Relaxed structures: La3PdAl3Si2

In La3PdAl3Si2, every Pd atom was replaced by Co, Cu or Au. Each began in the structure of La3PdAl3Si2, and the atoms and the lattice relaxed within its symmetry.

La3PdAl3Si2 (P-62m), relaxed in PBEsol (our DFT code):
{"group": "P-62m", "cell": {"a": 7.125, "c": 4.401}, "sites": [["Al", "3g", 0, 0.7693, 0.5], ["La", "3f", 0, 0.416, 0], ["Pd", "1a", 0, 0, 0], ["Si", "2d", "1/3", "2/3", 0.5]]}

La3PdAl3Si2 (P-62m), relaxed in LDA (Quantum ESPRESSO):
{"group": "P-62m", "cell": {"a": 7.075, "c": 4.367}, "sites": [["Al", "3g", 0, 0.7696, 0.5], ["La", "3f", 0, 0.416, 0], ["Pd", "1a", 0, 0, 0], ["Si", "2d", "1/3", "2/3", 0.5]]}

La3PdAl3Si2 (P-62m), relaxed in MS1 (VASP):
{"group": "P-62m", "cell": {"a": 7.171, "c": 4.429}, "sites": [["Al", "3g", 0, 0.7687, 0.5], ["La", "3f", 0, 0.4148, 0], ["Pd", "1a", 0, 0, 0], ["Si", "2d", "1/3", "2/3", 0.5]]}

La3PdAl3Si2 (P-62m), relaxed in LAK (VASP):
{"group": "P-62m", "cell": {"a": 7.259, "c": 4.511}, "sites": [["Al", "3g", 0, 0.7716, 0.5], ["La", "3f", 0, 0.4168, 0], ["Pd", "1a", 0, 0, 0], ["Si", "2d", "1/3", "2/3", 0.5]]}

La3PdAl3Si2 (P-62m), relaxed in HSE03 (our DFT code):
{"group": "P-62m", "cell": {"a": 7.197, "c": 4.439}, "sites": [["Al", "3g", 0, 0.77, 0.5], ["La", "3f", 0, 0.4152, 0], ["Pd", "1a", 0, 0, 0], ["Si", "2d", "1/3", "2/3", 0.5]]}

La3PdAl3Si2 (P-62m), relaxed in HSE06 (our DFT code):
{"group": "P-62m", "cell": {"a": 7.19, "c": 4.438}, "sites": [["Al", "3g", 0, 0.7699, 0.5], ["La", "3f", 0, 0.4153, 0], ["Pd", "1a", 0, 0, 0], ["Si", "2d", "1/3", "2/3", 0.5]]}

La3CoAl3Si2 (P-62m), relaxed in LDA (Quantum ESPRESSO):
{"group": "P-62m", "cell": {"a": 7.013, "c": 4.302}, "sites": [["Al", "3g", 0, 0.7748, 0.5], ["Co", "1a", 0, 0, 0], ["La", "3f", 0, 0.4012, 0], ["Si", "2d", "1/3", "2/3", 0.5]]}

La3CoAl3Si2 (P-62m), relaxed in MS1 (VASP):
{"group": "P-62m", "cell": {"a": 7.123, "c": 4.368}, "sites": [["Al", "3g", 0, 0.7725, 0.5], ["Co", "1a", 0, 0, 0], ["La", "3f", 0, 0.399, 0], ["Si", "2d", "1/3", "2/3", 0.5]]}

La3CoAl3Si2 (P-62m), relaxed in LAK (VASP):
{"group": "P-62m", "cell": {"a": 7.225, "c": 4.417}, "sites": [["Al", "3g", 0, 0.7775, 0.5], ["Co", "1a", 0, 0, 0], ["La", "3f", 0, 0.4034, 0], ["Si", "2d", "1/3", "2/3", 0.5]]}

La3CoAl3Si2 (P-62m), relaxed in HSE03 (our DFT code):
{"group": "P-62m", "cell": {"a": 7.154, "c": 4.36}, "sites": [["Al", "3g", 0, 0.7747, 0.5], ["Co", "1a", 0, 0, 0], ["La", "3f", 0, 0.4003, 0], ["Si", "2d", "1/3", "2/3", 0.5]]}

La3CoAl3Si2 (P-62m), relaxed in HSE06 (our DFT code):
{"group": "P-62m", "cell": {"a": 7.151, "c": 4.357}, "sites": [["Al", "3g", 0, 0.7747, 0.5], ["Co", "1a", 0, 0, 0], ["La", "3f", 0, 0.4004, 0], ["Si", "2d", "1/3", "2/3", 0.5]]}

La3CuAl3Si2 (P-62m), relaxed in LDA (Quantum ESPRESSO):
{"group": "P-62m", "cell": {"a": 7.085, "c": 4.317}, "sites": [["Al", "3g", 0, 0.7702, 0.5], ["Cu", "1a", 0, 0, 0], ["La", "3f", 0, 0.4067, 0], ["Si", "2d", "1/3", "2/3", 0.5]]}

La3CuAl3Si2 (P-62m), relaxed in MS1 (VASP):
{"group": "P-62m", "cell": {"a": 7.18, "c": 4.391}, "sites": [["Al", "3g", 0, 0.7694, 0.5], ["Cu", "1a", 0, 0, 0], ["La", "3f", 0, 0.4056, 0], ["Si", "2d", "1/3", "2/3", 0.5]]}

La3CuAl3Si2 (P-62m), relaxed in LAK (VASP):
{"group": "P-62m", "cell": {"a": 7.277, "c": 4.449}, "sites": [["Al", "3g", 0, 0.7727, 0.5], ["Cu", "1a", 0, 0, 0], ["La", "3f", 0, 0.4072, 0], ["Si", "2d", "1/3", "2/3", 0.5]]}

La3CuAl3Si2 (P-62m), relaxed in HSE03 (our DFT code):
{"group": "P-62m", "cell": {"a": 7.224, "c": 4.398}, "sites": [["Al", "3g", 0, 0.7695, 0.5], ["Cu", "1a", 0, 0, 0], ["La", "3f", 0, 0.406, 0], ["Si", "2d", "1/3", "2/3", 0.5]]}

La3CuAl3Si2 (P-62m), relaxed in HSE06 (our DFT code):
{"group": "P-62m", "cell": {"a": 7.22, "c": 4.396}, "sites": [["Al", "3g", 0, 0.7697, 0.5], ["Cu", "1a", 0, 0, 0], ["La", "3f", 0, 0.406, 0], ["Si", "2d", "1/3", "2/3", 0.5]]}

La3AuAl3Si2 (P-62m), relaxed in LDA (Quantum ESPRESSO):
{"group": "P-62m", "cell": {"a": 7.147, "c": 4.364}, "sites": [["Al", "3g", 0, 0.7666, 0.5], ["Au", "1a", 0, 0, 0], ["La", "3f", 0, 0.4186, 0], ["Si", "2d", "1/3", "2/3", 0.5]]}

La3AuAl3Si2 (P-62m), relaxed in MS1 (VASP):
{"group": "P-62m", "cell": {"a": 7.244, "c": 4.421}, "sites": [["Al", "3g", 0, 0.7674, 0.5], ["Au", "1a", 0, 0, 0], ["La", "3f", 0, 0.4174, 0], ["Si", "2d", "1/3", "2/3", 0.5]]}

La3AuAl3Si2 (P-62m), relaxed in LAK (VASP):
{"group": "P-62m", "cell": {"a": 7.335, "c": 4.486}, "sites": [["Al", "3g", 0, 0.7705, 0.5], ["Au", "1a", 0, 0, 0], ["La", "3f", 0, 0.4192, 0], ["Si", "2d", "1/3", "2/3", 0.5]]}

La3AuAl3Si2 (P-62m), relaxed in HSE03 (our DFT code):
{"group": "P-62m", "cell": {"a": 7.278, "c": 4.431}, "sites": [["Al", "3g", 0, 0.7677, 0.5], ["Au", "1a", 0, 0, 0], ["La", "3f", 0, 0.4175, 0], ["Si", "2d", "1/3", "2/3", 0.5]]}

La3AuAl3Si2 (P-62m), relaxed in HSE06 (our DFT code):
{"group": "P-62m", "cell": {"a": 7.273, "c": 4.428}, "sites": [["Al", "3g", 0, 0.768, 0.5], ["Au", "1a", 0, 0, 0], ["La", "3f", 0, 0.4175, 0], ["Si", "2d", "1/3", "2/3", 0.5]]}
